Relaxed structures from a DFT study of interstitial Au in Y2O3 (Ia-3)

They can include metastable forms and reference structures, such as a clean host or a free molecule. Learned potentials proposed many of the starting structures, and made any amorphous part.

A periodic cell (AuO48Y32, charge -1), relaxed in DD-RSH-CAM:
81
Lattice="0 0 -10.6087 0 10.6087 0 10.6087 0 0" pbc="T T T"
Y 5.305 5.343 -10.595
Y 2.642 8.365 -10.588
O 3.912 1.468 -9.595
O 6.776 3.944 -9.611
O 1.435 6.693 -9.59
O 9.09 9.17 -9.545
O 9.099 6.126 -9.386
O 9.539 1.52 -9.27
O 1.063 3.828 -9.259
O 1.6 9.876 -9.335
O 6.338 6.835 -9.195
O 4.312 9.185 -9.222
O 6.71 1.087 -9.144
O 3.935 4.294 -9.134
Y 5.363 2.75 -8.33
Y 10.379 7.519 -8.296
Y 3.144 0.12 -7.979
Y 8.274 0.077 -8.027
Y 2.322 5.309 -7.953
Y 7.66 5.467 -7.822
Y 0.018 2.691 -7.624
Y 5.282 7.986 -7.584
Au 0.381 9.874 -7.34
O 1.526 1.265 -6.805
O 9.192 4.143 -6.826
O 3.879 6.402 -6.804
O 9.074 6.882 -6.763
O 6.814 9.561 -6.791
O 4.367 1.558 -6.684
O 6.335 3.913 -6.683
O 1.158 6.759 -6.741
O 1.455 3.994 -6.367
O 3.871 9.3 -6.352
O 9.09 1.378 -6.311
O 6.533 6.753 -6.224
Y 10.425 5.492 -5.461
Y 5.355 0.028 -5.295
Y 2.689 2.395 -5.32
Y 7.921 3.041 -5.317
Y 5.21 5.342 -5.298
Y 2.579 7.71 -5.348
Y 7.951 8.144 -5.344
Y 10.517 0.252 -4.96
O 6.8 1.412 -4.24
O 3.79 3.968 -4.216
O 1.463 9.354 -4.17
O 9.058 6.715 -4.083
O 9.515 3.844 -3.955
O 1.146 1.631 -3.868
O 1.331 6.445 -3.866
O 4.177 6.854 -3.925
O 6.318 9.143 -3.914
O 9.184 9.563 -3.869
O 3.958 1.081 -3.825
O 6.646 4.285 -3.819
Y 5.298 2.697 -2.991
Y 10.6 7.98 -2.984
Y 7.572 0.004 -2.663
Y 2.962 5.375 -2.677
Y 2.355 0.055 -2.616
Y 8.274 5.305 -2.647
Y 0.007 2.726 -2.314
Y 5.275 7.979 -2.321
O 9.239 1.062 -1.569
O 1.399 4.279 -1.527
O 6.654 6.378 -1.496
O 3.928 9.598 -1.469
O 6.358 1.512 -1.394
O 4.254 3.87 -1.387
O 9.572 6.813 -1.39
O 1.046 9.148 -1.379
O 1.478 1.432 -1.056
O 9.136 3.919 -1.093
O 6.778 9.247 -1.066
O 3.798 6.728 -1.048
Y 0.012 5.287 -0.09
Y 0.001 0.013 -0.026
Y 5.327 0.026 -0.013
Y 7.956 2.362 -0.025
Y 2.671 3.027 -0.013
Y 7.927 7.592 -0.038

A periodic cell (AuO48Y32, charge -2, net moment 1 μB), relaxed in DD-RSH-CAM:
81
Lattice="0 0 -10.6087 0 10.6087 0 10.6087 0 0" pbc="T T T"
Y 7.981 2.312 -10.587
Y 5.226 10.607 -10.55
O 6.797 3.922 -9.571
O 1.529 6.649 -9.569
O 3.781 1.372 -9.547
O 9.135 9.187 -9.428
O 9.565 1.451 -9.284
O 1.101 3.781 -9.253
O 1.38 9.554 -9.267
O 3.937 4.23 -9.155
O 9.269 6.332 -9.179
O 6.34 6.76 -9.229
O 4.23 9.1 -9.191
O 6.671 1.044 -9.105
Y 5.298 2.638 -8.308
Y 0.097 7.982 -8.284
Y 2.323 5.275 -7.979
Y 7.621 5.346 -8.031
Y 8.315 10.607 -7.975
Y 2.978 10.51 -7.944
Y 10.605 2.675 -7.673
Y 5.318 7.941 -7.63
O 1.472 1.19 -6.937
O 9.24 4.338 -6.827
O 3.926 6.339 -6.814
O 6.7 9.528 -6.807
O 4.294 1.445 -6.697
O 6.33 3.878 -6.738
O 1.05 6.685 -6.708
O 9.565 9.057 -6.672
O 9.093 1.514 -6.556
O 1.502 3.931 -6.355
O 6.793 6.684 -6.37
O 3.927 9.197 -6.298
Y 0.48 10.4 -5.634
Y 7.948 3.104 -5.386
Y 2.62 7.607 -5.364
Y 7.917 8.255 -5.369
Y 2.715 2.334 -5.34
Y 0.03 5.321 -5.304
Y 5.3 5.322 -5.308
Y 5.352 10.598 -5.282
Au 8.747 0.309 -4.534
O 6.678 1.549 -4.432
O 3.856 3.918 -4.27
O 9.134 6.785 -4.235
O 1.497 9.167 -4.186
O 1.189 1.452 -4.033
O 9.568 3.837 -3.96
O 6.702 4.305 -3.853
O 4.259 6.776 -3.933
O 3.978 1.037 -3.82
O 1.404 6.31 -3.831
O 6.414 9.08 -3.831
Y 5.348 2.633 -3.023
Y 10.573 7.972 -2.836
Y 3.001 5.282 -2.672
Y 8.349 5.274 -2.656
Y 2.353 10.598 -2.667
Y 10.6 2.568 -2.389
Y 5.289 7.915 -2.277
Y 7.609 10.393 -2.215
O 9.151 9.079 -1.557
O 9.179 1.168 -1.451
O 1.401 4.177 -1.528
O 6.741 6.33 -1.508
O 3.941 9.561 -1.485
O 4.276 3.793 -1.397
O 9.713 6.538 -1.428
O 1.235 9.052 -1.418
O 6.327 1.435 -1.339
O 1.456 1.328 -1.129
O 9.132 3.88 -1.064
O 3.838 6.643 -1.065
O 6.551 9.099 -0.802
Y 10.472 10.414 -0.187
Y 8.128 7.665 -0.129
Y 2.647 2.943 -0.044
Y 0.027 5.223 -0.005
Y 5.338 5.298 -0.011
Y 2.676 8.275 -0.004

A periodic cell (AuO48Y32, charge -3), relaxed in DD-RSH-CAM:
81
Lattice="0 0 -10.6087 0 10.6087 0 10.6087 0 0" pbc="T T T"
Y 5.324 0.041 -10.601
Y 5.283 5.358 -10.593
Y 2.613 8.413 -10.53
O 3.939 1.506 -9.625
O 6.758 3.944 -9.613
O 1.398 6.703 -9.611
O 9.107 9.155 -9.596
O 1.714 10.149 -9.539
O 9.062 6.095 -9.393
O 9.538 1.52 -9.267
O 1.059 3.821 -9.274
O 6.333 6.832 -9.199
O 4.337 9.194 -9.201
O 6.717 1.086 -9.14
O 3.929 4.299 -9.142
Y 5.352 2.728 -8.338
Y 10.318 7.481 -8.23
Y 8.361 0.033 -7.983
Y 2.299 5.296 -7.962
Y 3.14 0.071 -7.924
Y 7.63 5.437 -7.821
Y 0.023 2.66 -7.622
Y 5.289 8.002 -7.567
Au 0.713 9.6 -7.248
O 1.491 1.293 -6.77
O 9.177 4.104 -6.839
O 3.851 6.411 -6.823
O 6.806 9.588 -6.801
O 4.363 1.574 -6.665
O 6.316 3.911 -6.677
O 1.09 6.595 -6.736
O 9.034 6.775 -6.735
O 1.461 3.96 -6.367
O 9.083 1.392 -6.314
O 4.019 9.29 -6.265
O 6.522 6.761 -6.23
Y 2.48 7.806 -5.504
Y 10.407 5.448 -5.442
Y 7.994 8.174 -5.375
Y 5.392 0.038 -5.289
Y 2.674 2.39 -5.315
Y 7.916 3.032 -5.324
Y 5.182 5.381 -5.291
Y 10.57 0.18 -5.072
O 6.815 1.435 -4.212
O 3.777 3.983 -4.211
O 9.057 6.722 -4.075
O 1.483 9.333 -4.1
O 9.488 3.846 -3.954
O 1.114 1.614 -3.892
O 1.315 6.44 -3.877
O 4.204 6.856 -3.907
O 6.344 9.168 -3.897
O 3.958 1.097 -3.801
O 6.631 4.299 -3.82
O 9.21 9.581 -3.841
Y 5.29 2.712 -2.985
Y -0.001 7.982 -2.983
Y 7.592 0.009 -2.658
Y 2.947 5.42 -2.698
Y 2.344 0.055 -2.605
Y 8.258 5.318 -2.649
Y 10.602 2.719 -2.334
Y 5.259 8 -2.325
O 9.221 1.094 -1.556
O 1.382 4.299 -1.544
O 6.639 6.384 -1.497
O 3.924 9.609 -1.457
O 6.354 1.525 -1.388
O 4.246 3.887 -1.391
O 9.555 6.806 -1.39
O 1.025 9.131 -1.368
O 1.46 1.478 -1.116
O 9.119 3.924 -1.099
O 6.778 9.255 -1.062
O 3.786 6.751 -1.035
Y 0.001 5.295 -0.09
Y 10.606 0.025 -0.025
Y 7.951 2.354 -0.009
Y 2.666 3.017 -0.026
Y 7.926 7.595 -0.038

A periodic cell (AuO48Y32, charge +3, net moment 2 μB), relaxed in DD-RSH-CAM:
81
Lattice="0 0 -10.6087 0 10.6087 0 10.6087 0 0" pbc="T T T"
Y 5.306 10.606 -10.605
O 3.821 1.383 -9.566
O 6.766 3.921 -9.589
O 1.5 6.685 -9.555
O 9.023 9.192 -9.439
O 9.558 1.499 -9.227
O 1.054 3.822 -9.223
O 6.473 6.888 -9.193
O 4.222 9.112 -9.231
O 6.682 1.08 -9.113
O 3.928 4.272 -9.139
O 1.383 9.588 -9.146
O 9.193 6.472 -9.023
Y 5.265 2.643 -8.314
Y 0.206 7.959 -8.299
Y 2.99 0.033 -7.963
Y 8.3 0.206 -7.952
Y 7.612 5.096 -7.96
Au 7.956 7.955 -7.956
Y 2.313 5.269 -7.949
Y 0.039 2.659 -7.597
Y 5.098 7.952 -7.613
O 6.719 9.439 -6.889
O 1.376 1.03 -6.773
O 9.23 4.222 -6.799
O 3.921 6.323 -6.766
O 4.249 1.48 -6.688
O 6.355 3.803 -6.685
O 1.082 6.799 -6.681
O 9.44 9.023 -6.719
O 6.889 6.719 -6.472
O 3.804 9.226 -6.356
O 9.146 1.381 -6.323
O 1.483 3.919 -6.346
Y 0.026 0.025 -5.259
Y 5.26 0.025 -5.279
Y 2.649 2.304 -5.3
Y 7.963 2.989 -5.272
Y 5.278 5.259 -5.278
Y 10.606 5.305 -5.306
Y 2.645 7.597 -5.263
Y 7.953 8.299 -5.097
O 6.774 1.375 -4.273
O 3.835 3.921 -4.264
O 9.113 6.681 -4.222
O 1.48 9.223 -4.249
O 1.04 1.468 -3.92
O 9.564 3.82 -3.919
O 4.273 6.772 -3.928
O 6.323 9.146 -3.921
O 3.921 1.038 -3.835
O 6.689 4.248 -3.823
O 1.383 6.346 -3.821
O 9.228 9.556 -3.804
Y 5.3 2.647 -2.998
Y 0.033 7.949 -2.989
Y 2.997 5.3 -2.655
Y 8.314 5.265 -2.659
Y 2.306 0.002 -2.649
Y 7.598 0.037 -2.644
Y 0.004 2.655 -2.305
Y 5.271 7.962 -2.314
O 9.224 1.054 -1.48
O 1.382 4.264 -1.468
O 6.684 6.355 -1.499
O 3.92 9.565 -1.482
O 6.348 1.482 -1.384
O 4.264 3.834 -1.383
O 9.589 6.765 -1.382
O 1.03 9.139 -1.375
O 3.823 6.687 -1.054
O 6.799 9.23 -1.081
O 1.469 1.381 -1.039
O 9.138 3.927 -1.03
Y 7.96 7.612 -0.206
Y 0.025 0.043 -0.026
Y 7.95 2.313 -0.031
Y 2.654 2.998 -0.003
Y 0.044 5.277 -0.025
Y 5.277 5.277 -0.043
Y 2.659 8.313 -0.04

A periodic cell (AuO48Y32, charge +2, atomic moments summing to 0.9 μB), relaxed in r2SCAN:
81
Lattice="0 0 -10.6087 0 10.6087 0 10.6087 0 0" pbc="T T T"
Y 10.608 5.302 -10.607
O 1.494 6.678 -9.575
O 9.157 9.18 -9.611
O 3.803 1.39 -9.547
O 6.862 3.902 -9.452
O 9.665 1.414 -9.311
O 1.076 3.813 -9.246
O 6.336 6.816 -9.228
O 4.272 9.136 -9.229
O 6.734 1.141 -9.055
O 3.917 4.296 -9.137
O 9.223 6.352 -9.098
O 1.393 9.554 -9.134
Y 0.036 7.935 -8.317
Y 5.125 2.702 -8.248
Au 7.956 2.653 -7.957
Y 2.312 5.331 -7.961
Y 8.341 10.424 -8.001
Y 2.991 10.584 -7.953
Y 7.572 5.491 -7.913
Y 0.179 2.604 -7.666
Y 5.267 7.981 -7.598
O 9.178 4.164 -6.859
O 1.387 1.01 -6.777
O 3.91 6.361 -6.78
O 6.689 9.563 -6.817
O 4.227 1.494 -6.668
O 1.031 6.779 -6.685
O 9.577 9.1 -6.686
O 6.247 3.892 -6.604
O 9.05 1.404 -6.462
O 1.5 3.917 -6.367
O 6.756 6.736 -6.303
O 3.81 9.238 -6.34
Y 5.305 0.005 -5.308
Y 2.656 2.311 -5.271
Y 0.021 5.305 -5.297
Y 5.263 5.351 -5.251
Y 2.637 7.621 -5.306
Y 7.953 8.31 -5.284
Y 0.012 10.587 -5.287
Y 7.889 3.035 -5.138
O 9.116 6.671 -4.286
O 1.463 9.236 -4.288
O 6.794 1.383 -4.239
O 3.785 3.94 -4.225
O 1.036 1.481 -3.942
O 9.563 3.822 -3.929
O 4.214 6.836 -3.894
O 6.344 9.122 -3.925
O 3.929 1.042 -3.812
O 1.355 6.327 -3.834
O 9.229 9.562 -3.817
O 6.658 4.272 -3.749
Y 5.266 2.653 -2.971
Y -0.001 7.947 -3.004
Y 2.323 10.592 -2.668
Y 7.604 10.582 -2.663
Y 2.98 5.323 -2.638
Y 8.309 5.333 -2.643
Y 0.037 2.654 -2.334
Y 5.304 7.969 -2.302
O 9.254 1.034 -1.556
O 1.374 4.265 -1.493
O 6.683 6.354 -1.489
O 3.949 9.588 -1.472
O 6.35 1.485 -1.377
O 4.267 3.826 -1.364
O 9.569 6.793 -1.381
O 1.089 9.079 -1.411
O 1.518 1.367 -1.08
O 9.118 3.924 -1.066
O 3.841 6.68 -1.018
O 6.797 9.245 -1.019
Y 8.023 2.272 -0.167
Y 0.041 10.565 -0.054
Y 5.283 0.002 -0.008
Y 2.647 2.995 -0.034
Y 5.291 5.329 -0.018
Y 7.96 7.606 -0.022
Y 2.666 8.295 0

A periodic cell (AuO48Y32, atomic moments summing to 0.9 μB), relaxed in r2SCAN:
81
Lattice="0 0 -10.6087 0 10.6087 0 10.6087 0 0" pbc="T T T"
Y 7.933 2.247 -10.599
Y 10.574 5.265 -10.576
O 3.747 1.362 -9.595
O 6.702 3.904 -9.632
O 1.477 6.648 -9.565
O 9.164 9.131 -9.624
O 6.699 0.819 -9.268
O 9.635 1.391 -9.214
O 1.004 3.788 -9.202
O 3.832 4.313 -9.165
O 6.33 6.783 -9.22
O 4.243 9.087 -9.236
O 9.2 6.303 -9.098
O 1.371 9.519 -9.107
Y 5.074 2.7 -8.375
Y 0.019 7.887 -8.31
Y 8.376 10.374 -8.01
Y 2.976 10.573 -7.955
Y 2.277 5.302 -7.931
Y 7.557 5.29 -7.933
Y 10.601 2.623 -7.558
Y 5.29 7.945 -7.602
Au 7.506 2.197 -7.507
O 1.389 1.015 -6.789
O 3.901 6.356 -6.784
O 6.72 9.507 -6.811
O 4.209 1.502 -6.719
O 6.13 3.958 -6.697
O 9.213 4.323 -6.702
O 1.047 6.791 -6.665
O 9.594 9.046 -6.671
O 1.486 3.911 -6.33
O 6.789 6.686 -6.324
O 3.836 9.246 -6.336
O 9.268 1.386 -6.131
Y 5.371 0.061 -5.371
Y 2.647 2.293 -5.29
Y 0.012 5.319 -5.274
Y 5.275 5.343 -5.262
Y 2.659 7.627 -5.295
Y 7.955 8.273 -5.274
Y 0.044 10.562 -5.275
Y 8.009 3.065 -5.077
O 6.811 1.41 -4.209
O 3.789 3.926 -4.24
O 9.107 6.668 -4.22
O 1.515 9.207 -4.227
O 1.056 1.475 -3.902
O 4.226 6.816 -3.909
O 6.338 9.135 -3.947
O 3.948 1.027 -3.834
O 9.622 3.855 -3.833
O 1.377 6.357 -3.794
O 9.236 9.54 -3.788
O 6.672 4.284 -3.747
Y 5.275 2.645 -2.974
Y 0 7.944 -2.97
Y 2.327 10.593 -2.66
Y 2.971 5.3 -2.645
Y 8.309 5.319 -2.587
Y 7.603 10.589 -2.646
Y 0.001 2.619 -2.278
Y 5.295 7.959 -2.328
O 9.22 1.019 -1.484
O 1.348 4.253 -1.48
O 6.664 6.347 -1.492
O 3.908 9.526 -1.516
O 6.326 1.48 -1.388
O 4.221 3.798 -1.37
O 1.058 9.091 -1.377
O 9.562 6.778 -1.349
O 3.794 6.676 -1.058
O 6.785 9.2 -1.058
O 1.49 1.354 -1.049
O 9.097 3.891 -1.004
Y 2.587 2.998 -0.02
Y 5.273 5.311 -0.02
Y 7.929 7.577 -0.002
Y 2.646 8.27 -0.001
Y 0.02 10.571 -0.012
Y 5.264 10.574 -0.044

A periodic cell (AuO48Y32, atomic moments summing to 0.9 μB), relaxed in r2SCAN:
81
Lattice="0 0 -10.6087 0 10.6087 0 10.6087 0 0" pbc="T T T"
Y 5.269 5.343 -10.576
Y 2.629 8.362 -10.599
O 3.86 1.477 -9.624
O 6.781 3.96 -9.565
O 1.397 6.705 -9.632
O 9.051 9.247 -9.595
O 1.393 9.79 -9.268
O 9.546 1.522 -9.236
O 1.026 3.824 -9.22
O 9.137 6.295 -9.165
O 6.308 6.82 -9.202
O 4.33 9.215 -9.214
O 6.674 1.087 -9.108
O 3.896 4.305 -9.098
Y 10.379 7.908 -8.375
Y 5.323 2.721 -8.31
Y 8.28 0.036 -7.955
Y 3.071 0.234 -8.01
Y 2.253 5.318 -7.933
Y 7.581 5.307 -7.931
Y 10.594 2.664 -7.602
Y 5.296 7.985 -7.557
Au 2.202 8.412 -7.507
O 1.416 1.103 -6.811
O 9.206 4.255 -6.784
O 6.693 9.594 -6.79
O 4.289 1.564 -6.671
O 6.352 3.818 -6.665
O 3.91 6.285 -6.702
O 0.826 6.651 -6.696
O 9.514 9.108 -6.719
O 9.14 1.363 -6.336
O 1.484 3.922 -6.324
O 6.792 6.698 -6.33
O 3.964 9.222 -6.131
Y 0.067 10.549 -5.371
Y 5.348 0.048 -5.276
Y 2.651 2.336 -5.274
Y 7.964 2.983 -5.296
Y 5.317 5.29 -5.273
Y 10.58 5.267 -5.262
Y 7.952 8.317 -5.29
Y 2.705 7.544 -5.077
O 6.82 1.402 -4.228
O 3.803 3.941 -4.221
O 9.094 6.683 -4.24
O 1.507 9.199 -4.209
O 1.033 1.475 -3.947
O 9.531 3.793 -3.909
O 6.361 9.134 -3.902
O 3.932 1.069 -3.788
O 6.682 4.252 -3.794
O 4.318 6.754 -3.833
O 9.252 9.582 -3.835
O 1.368 6.325 -3.747
Y 5.305 2.665 -2.971
Y 10.579 7.964 -2.974
Y 7.631 0.016 -2.66
Y 2.298 0.021 -2.647
Y 3.005 5.29 -2.588
Y 8.275 5.309 -2.645
Y 10.599 2.65 -2.327
Y 5.306 7.989 -2.278
O 9.212 1.084 -1.516
O 1.36 4.262 -1.492
O 6.653 6.355 -1.479
O 3.915 9.589 -1.485
O 6.362 1.516 -1.377
O 9.526 6.812 -1.369
O 1.021 9.129 -1.388
O 4.258 3.83 -1.349
O 1.481 1.408 -1.058
O 9.099 3.932 -1.057
O 3.793 6.718 -1.004
O 6.795 9.254 -1.049
Y 5.324 0.036 -0.012
Y 10.567 0.035 -0.044
Y 7.949 2.339 0
Y 2.624 3.032 -0.003
Y 10.578 5.298 -0.02
Y 7.891 7.61 -0.02

A periodic cell (AuO48Y32, charge -2, atomic moments summing to 0.6 μB), relaxed in r2SCAN:
81
Lattice="0 0 -10.6087 0 10.6087 0 10.6087 0 0" pbc="T T T"
Y 5.321 0.002 -10.604
Y 7.941 2.336 -10.587
Y 5.297 5.316 -10.574
Y 2.639 8.308 -10.566
Y 10.596 10.574 -10.559
O 3.859 1.42 -9.578
O 6.779 3.941 -9.558
O 1.453 6.626 -9.604
O 9.072 9.142 -9.517
O 9.097 6.094 -9.37
O 9.539 1.511 -9.223
O 1.042 3.787 -9.245
O 6.322 6.824 -9.181
O 4.299 9.146 -9.211
O 1.52 9.693 -9.213
O 6.68 1.061 -9.11
O 3.927 4.264 -9.106
Y 5.345 2.719 -8.282
Y 10.409 7.542 -8.33
Y 3.068 0.069 -7.953
Y 8.26 0.054 -7.99
Y 2.32 5.282 -7.935
Y 7.658 5.434 -7.794
Y 10.602 2.666 -7.602
Y 5.272 7.961 -7.565
Au 0.259 9.805 -7.119
O 1.496 1.24 -6.798
O 9.183 4.129 -6.794
O 3.889 6.36 -6.792
O 9.088 6.878 -6.778
O 6.773 9.55 -6.79
O 4.333 1.529 -6.667
O 1.175 6.776 -6.745
O 6.325 3.87 -6.637
O 9.039 1.368 -6.343
O 1.452 3.989 -6.333
O 3.828 9.273 -6.336
O 6.549 6.738 -6.191
Y 10.422 5.496 -5.447
Y 5.326 0.003 -5.279
Y 2.679 2.378 -5.302
Y 5.222 5.317 -5.271
Y 2.565 7.71 -5.319
Y 7.991 8.169 -5.349
Y 7.976 2.989 -5.215
Y 10.408 0.349 -4.824
O 6.704 1.407 -4.256
O 3.778 3.956 -4.198
O 9.049 6.725 -4.077
O 1.46 9.349 -4.131
O 9.57 3.952 -3.934
O 1.321 6.419 -3.851
O 4.17 6.851 -3.911
O 6.323 9.124 -3.916
O 3.947 1.042 -3.791
O 1.209 1.653 -3.818
O 6.645 4.274 -3.768
O 9.169 9.5 -3.8
Y 5.278 2.676 -2.97
Y 10.598 7.973 -2.955
Y 7.609 0.059 -2.681
Y 2.931 5.348 -2.659
Y 2.349 0.04 -2.584
Y 8.274 5.312 -2.633
Y 10.508 2.638 -2.326
Y 5.285 7.975 -2.319
O 1.368 4.234 -1.537
O 6.636 6.359 -1.485
O 3.929 9.573 -1.452
O 9.201 0.987 -1.387
O 6.335 1.519 -1.365
O 4.237 3.841 -1.359
O 9.573 6.801 -1.361
O 1.041 9.11 -1.329
O 9.085 3.892 -1.072
O 1.448 1.381 -0.997
O 3.789 6.692 -1.03
O 6.788 9.244 -1.046
Y 0 5.238 -0.085
Y 2.641 2.992 -0.006
Y 7.915 7.581 -0.025
